Crystal record: La12NiAuIn4 (P-62m)

La12NiAuIn4 was built from La6PdIn2 (P-62m) by replacing 50% of the Pd by Au in an ordered pattern, then replacing Pd by Ni.

r2SCAN: meta-GGA DFT (our DFT code), gave the structure
HSE06: hybrid DFT (our DFT code), relaxed for itself
PBEsol: plane-wave DFT (our DFT code), relaxed for itself

Computing times, on virtual CPUs of a shared AMD EPYC server
Method | k-points | One run
r2SCAN (our DFT code) | 4×4×4 | 94 s on 2 CPUs
r2SCAN (VASP) | 4×4×4 | not given
PBEsol (our DFT code) | 4×4×4 | 2.4 min on 1 CPU
r2SCAN+rVV10 (our DFT code) | 4×4×4 | 63 s on 2 CPUs
HSE06 (our DFT code) | 4×4×4 | 90 s on 12 CPUs
One run is the wall time to compute the 18-atom cell from scratch, at fixed geometry with those k-points, plus any analysis of its bands, orbitals and charges, which differs between methods.

A machine-learned potential finds that this structure, once disturbed, distorts and gains at least 6 meV per atom. The properties listed below are for a state with no moment on Ni. HSE06 tends to make a metal's bands too wide and its moments too large, so a GGA is often nearer to measurement. The density of states is a broadened average over interpolated bands, and can be 20% or more from the value at the Fermi level itself.

data_La12NiAuIn4
_symmetry_space_group_name_H-M 'P-62m'
_symmetry_Int_Tables_number 189
_cell_length_a 9.034
_cell_length_b 9.034
_cell_length_c 8.068
_cell_angle_alpha 90
_cell_angle_beta 90
_cell_angle_gamma 120
loop_
_atom_site_label
_atom_site_fract_x
_atom_site_fract_y
_atom_site_fract_z
Au1 0 0 0
Ni1 0 0 0.5
In1 0.3333 0.6667 0.2333
La1 0 0.3825 0
La2 0 0.4138 0.5
La3 0 0.7561 0.2768

Formation energy (eV/atom): r2SCAN gives −0.447, HSE06 gives −0.430, PBEsol gives −0.380
Volume per atom (Å³): r2SCAN gives 31.68, HSE06 gives 32.01, PBEsol gives 29.76
Density of states within 0.4 eV of E_F (states/eV per atom): r2SCAN gives 1.12, HSE06 gives 0.95, PBEsol gives 1.14
Highest phonon at Γ (cm⁻¹): PBEsol gives 151

It has no band gap in r2SCAN, and the states at the Fermi level are mainly La d. It has none in HSE06 either.

At 0 K, PBEsol finds it unstable, with imaginary vibration at the zone centre (down to 27i cm⁻¹).